Relaxed structures: GaAl3P3Sb

In GaAl3P3Sb, every Ga atom was replaced by B or In. Each began in the structure of GaAl3P3Sb, and the atoms and the lattice relaxed within its symmetry.

GaAl3P3Sb (Pmm2), relaxed in AM05 (VASP):
{"group": "Pmm2", "cell": {"a": 3.983, "b": 3.986, "c": 11.298}, "sites": [["Al", "1a", 0, 0, 0.5079], ["Al", "1a", 0, 0, 0.9771], ["Al", "1d", 0.5, 0.5, 0.2727], ["Ga", "1d", 0.5, 0.5, 0.7421], ["P", "1b", 0, 0.5, 0.3905], ["P", "1b", 0, 0.5, 0.8599], ["P", "1c", 0.5, 0, 0.6249], ["Sb", "1c", 0.5, 0, 0.125]]}

GaAl3P3Sb (Pmm2), relaxed in SG4 (VASP):
{"group": "Pmm2", "cell": {"a": 3.969, "b": 3.972, "c": 11.246}, "sites": [["Al", "1a", 0, 0, 0.508], ["Al", "1a", 0, 0, 0.9767], ["Al", "1d", 0.5, 0.5, 0.2733], ["Ga", "1d", 0.5, 0.5, 0.7419], ["P", "1b", 0, 0.5, 0.3908], ["P", "1b", 0, 0.5, 0.8596], ["P", "1c", 0.5, 0, 0.6247], ["Sb", "1c", 0.5, 0, 0.125]]}

GaAl3P3Sb (Pmm2), relaxed in LDA (CP2K):
{"group": "Pmm2", "cell": {"a": 3.95, "b": 3.952, "c": 11.177}, "sites": [["Al", "1a", 0, 0, 0.5077], ["Al", "1a", 0, 0, 0.9782], ["Al", "1d", 0.5, 0.5, 0.2716], ["Ga", "1d", 0.5, 0.5, 0.7424], ["P", "1b", 0, 0.5, 0.3898], ["P", "1b", 0, 0.5, 0.8609], ["P", "1c", 0.5, 0, 0.6245], ["Sb", "1c", 0.5, 0, 0.1249]]}

BAl3P3Sb (Pmm2), relaxed in PBEsol (our DFT code):
{"group": "Pmm2", "cell": {"a": 3.757, "b": 3.766, "c": 11.192}, "sites": [["Al", "1a", 0, 0, 0.0408], ["Al", "1a", 0, 0, 0.4753], ["Al", "1d", 0.5, 0.5, 0.7255], ["B", "1d", 0.5, 0.5, 0.2576], ["P", "1b", 0, 0.5, 0.3494], ["P", "1c", 0.5, 0, 0.1664], ["P", "1c", 0.5, 0, 0.6015], ["Sb", "1b", 0, 0.5, 0.8834]]}

BAl3P3Sb (Pmm2), relaxed in AM05 (VASP):
{"group": "Pmm2", "cell": {"a": 3.762, "b": 3.769, "c": 11.207}, "sites": [["Al", "1a", 0, 0, 0.0411], ["Al", "1a", 0, 0, 0.4753], ["Al", "1d", 0.5, 0.5, 0.7251], ["B", "1d", 0.5, 0.5, 0.2577], ["P", "1b", 0, 0.5, 0.3495], ["P", "1c", 0.5, 0, 0.1665], ["P", "1c", 0.5, 0, 0.6013], ["Sb", "1b", 0, 0.5, 0.8834]]}

BAl3P3Sb (Pmm2), relaxed in SG4 (VASP):
{"group": "Pmm2", "cell": {"a": 3.729, "b": 3.748, "c": 11.212}, "sites": [["Al", "1a", 0, 0, 0.0429], ["Al", "1a", 0, 0, 0.4743], ["Al", "1d", 0.5, 0.5, 0.7235], ["B", "1d", 0.5, 0.5, 0.2579], ["P", "1b", 0, 0.5, 0.3487], ["P", "1c", 0.5, 0, 0.1681], ["P", "1c", 0.5, 0, 0.6006], ["Sb", "1b", 0, 0.5, 0.8839]]}

BAl3P3Sb (Pmm2), relaxed in LDA (CP2K):
{"group": "Pmm2", "cell": {"a": 3.739, "b": 3.741, "c": 11.076}, "sites": [["Al", "1a", 0, 0, 0.0396], ["Al", "1a", 0, 0, 0.4761], ["Al", "1d", 0.5, 0.5, 0.7264], ["B", "1d", 0.5, 0.5, 0.2575], ["P", "1b", 0, 0.5, 0.3501], ["P", "1c", 0.5, 0, 0.1651], ["P", "1c", 0.5, 0, 0.6021], ["Sb", "1b", 0, 0.5, 0.8831]]}

InAl3P3Sb (Pmm2), relaxed in AM05 (VASP):
{"group": "Pmm2", "cell": {"a": 4.061, "b": 4.065, "c": 11.495}, "sites": [["Al", "1a", 0, 0, 0.4987], ["Al", "1a", 0, 0, 0.9867], ["Al", "1d", 0.5, 0.5, 0.2723], ["In", "1d", 0.5, 0.5, 0.7419], ["P", "1b", 0, 0.5, 0.3859], ["P", "1b", 0, 0.5, 0.8751], ["P", "1c", 0.5, 0, 0.6096], ["Sb", "1c", 0.5, 0, 0.1297]]}

InAl3P3Sb (Pmm2), relaxed in SG4 (VASP):
{"group": "Pmm2", "cell": {"a": 4.047, "b": 4.049, "c": 11.444}, "sites": [["Al", "1a", 0, 0, 0.0135], ["Al", "1a", 0, 0, 0.5014], ["Al", "1d", 0.5, 0.5, 0.7268], ["In", "1d", 0.5, 0.5, 0.2582], ["P", "1b", 0, 0.5, 0.3911], ["P", "1c", 0.5, 0, 0.1248], ["P", "1c", 0.5, 0, 0.6138], ["Sb", "1b", 0, 0.5, 0.8703]]}

InAl3P3Sb (Pmm2), held on the lattice of GaAl3P3Sb, relaxed in r2SCAN (our DFT code):
{"group": "Pmm2", "cell": {"a": 3.99, "b": 3.992, "c": 11.292}, "sites": [["Al", "1a", 0, 0, 0.4983], ["Al", "1a", 0, 0, 0.9871], ["Al", "1d", 0.5, 0.5, 0.2724], ["In", "1d", 0.5, 0.5, 0.7421], ["P", "1b", 0, 0.5, 0.3856], ["P", "1b", 0, 0.5, 0.8761], ["P", "1c", 0.5, 0, 0.6087], ["Sb", "1c", 0.5, 0, 0.1297]]}

InAl3P3Sb (Pmm2), held on the lattice of GaAl3P3Sb, relaxed in PBEsol (our DFT code):
{"group": "Pmm2", "cell": {"a": 3.982, "b": 3.984, "c": 11.258}, "sites": [["Al", "1a", 0, 0, 0.4985], ["Al", "1a", 0, 0, 0.9867], ["Al", "1d", 0.5, 0.5, 0.2727], ["In", "1d", 0.5, 0.5, 0.7419], ["P", "1b", 0, 0.5, 0.3859], ["P", "1b", 0, 0.5, 0.8755], ["P", "1c", 0.5, 0, 0.609], ["Sb", "1c", 0.5, 0, 0.1297]]}

InAl3P3Sb (Pmm2), held on the lattice of GaAl3P3Sb, relaxed in AM05 (VASP):
{"group": "Pmm2", "cell": {"a": 3.986, "b": 3.989, "c": 11.284}, "sites": [["Al", "1a", 0, 0, 0.4986], ["Al", "1a", 0, 0, 0.9863], ["Al", "1d", 0.5, 0.5, 0.273], ["In", "1d", 0.5, 0.5, 0.7418], ["P", "1b", 0, 0.5, 0.3861], ["P", "1b", 0, 0.5, 0.8752], ["P", "1c", 0.5, 0, 0.6092], ["Sb", "1c", 0.5, 0, 0.1298]]}

InAl3P3Sb (Pmm2), held on the lattice of GaAl3P3Sb, relaxed in SG4 (VASP):
{"group": "Pmm2", "cell": {"a": 3.973, "b": 3.975, "c": 11.228}, "sites": [["Al", "1a", 0, 0, 0.4984], ["Al", "1a", 0, 0, 0.9861], ["Al", "1d", 0.5, 0.5, 0.2738], ["In", "1d", 0.5, 0.5, 0.7416], ["P", "1b", 0, 0.5, 0.3864], ["P", "1b", 0, 0.5, 0.8754], ["P", "1c", 0.5, 0, 0.6085], ["Sb", "1c", 0.5, 0, 0.1299]]}

InAl3P3Sb (Pmm2), held on the lattice of GaAl3P3Sb, relaxed in LDA (CP2K):
{"group": "Pmm2", "cell": {"a": 3.953, "b": 3.956, "c": 11.159}, "sites": [["Al", "1a", 0, 0, 0.4983], ["Al", "1a", 0, 0, 0.9874], ["Al", "1d", 0.5, 0.5, 0.2719], ["In", "1d", 0.5, 0.5, 0.7422], ["P", "1b", 0, 0.5, 0.3855], ["P", "1b", 0, 0.5, 0.8763], ["P", "1c", 0.5, 0, 0.6087], ["Sb", "1c", 0.5, 0, 0.1296]]}
